Relaxed structures: TiCrO2Cl2

In TiCrO2Cl2, every Cl atom was replaced by Br or I. Each began in the structure of TiCrO2Cl2, and the atoms and the lattice relaxed within its symmetry.

TiCrO2Br2 (Pmm2), held on the lattice of TiCrO2Cl2, spin-polarized, relaxed in rVV10:
{"group": "Pmm2", "cell": {"a": 3.285, "b": 3.877, "c": 7.808}, "sites": [["Br", "1b", 0, 0.5, 0.6446], ["Br", "1c", 0.5, 0, 0.3479], ["Cr", "1a", 0, 0, 0.1132], ["O", "1b", 0, 0.5, 0.0569], ["O", "1c", 0.5, 0, 0.9465], ["Ti", "1d", 0.5, 0.5, 0.8908]]}
